Computed properties of TlAu2BiCl6 (R-3)

TlAu2BiCl6 was modelled from TlCu2BiCl6 (R-3) by replacing Cu by Au.

Method
We optimised the atoms and lattice with plane-wave r2SCAN in VASP, keeping the symmetry. We then ran MS-PBEl (VASP) on the result. For comparison we relaxed it with the hybrid HSE06 (VASP) and PBEsol (GPAW).

Computing times, on virtual CPUs of a shared Intel Xeon server
Method | k-points | One run
r2SCAN (VASP) | 4×4×4 | not given
r2SCAN (GPAW) | 4×4×4 | 8.1 min on 6 CPUs
PBEsol (GPAW) | 4×4×4 | 2.2 min on 2 CPUs
rSCAN (GPAW) | 4×4×4 | 7.1 min on 2 CPUs
MS-PBEl (VASP) | 4×4×4 | not given
HSE06 (VASP) | 3×3×3 | not given
DD-r2SCANH (VASP) | 3×3×3 | not given
One run is the wall time to compute the 10-atom cell from scratch, at fixed geometry with those k-points, plus any analysis of its bands, orbitals and charges, which differs between methods. One run of DD-r2SCANH (VASP) leaves out the run for its permittivity. Semilocal runs correct the energies, forces and stresses of HSE06 (VASP) for a coarse k-mesh, and a single run's time leaves them out.

A machine-learned potential finds that this structure, once disturbed, distorts and gains at least 82 meV per atom. Spin-orbit coupling is left out of the properties listed below, though the crystal holds Bi and Tl. MS-PBEl is a meta-GGA “made simple”, meant for molecules on metals. MS-PBEl typically makes a semiconductor's gap 0.7 eV too narrow. The HSE06 k-mesh is coarse, which can put its gap about 0.05 eV off.

Structure
The crystal is trigonal, R-3 (No. 148, hexagonal axes), with a = 7.317 Å, c = 19.712 Å. Its sites are Cl 18f (0.0358, 0.3515, 0.2455); Au 6c (0, 0, 0.2411); Tl 3a (0, 0, 0); Bi 3b (0, 0, 1/2). Tl has 6 Cl at 3.15 Å; Bi has 6 Cl at 2.73 Å; Au has 3 Cl at 2.45 Å.

Properties
Property | r2SCAN | HSE06 | PBEsol | MS-PBEl
Band gap (eV) | 2.48 | 3.39 | 2.12 | 2.26
Formation energy (eV/atom) | −0.690 | −0.642 | −0.574 | n/a
Volume per atom (Å³) | 30.47 | 32.65 | 30.34 | n/a
Harmonic-mean electron mass (m_e) | 0.537 | n/a | 0.439 | n/a
Harmonic-mean hole mass (m_e) | 1.78 | n/a | 1.54 | n/a

In r2SCAN the gap is indirect; the valence edge is mainly Au d and Cl p; the conduction edge is mainly Bi p and Au s. Local-orbital PBEsol in the program SIESTA has no result, as it relaxes the crystal to another structure. The machine-learned potential SevenNet-0 has no result, as it relaxes the crystal to another structure.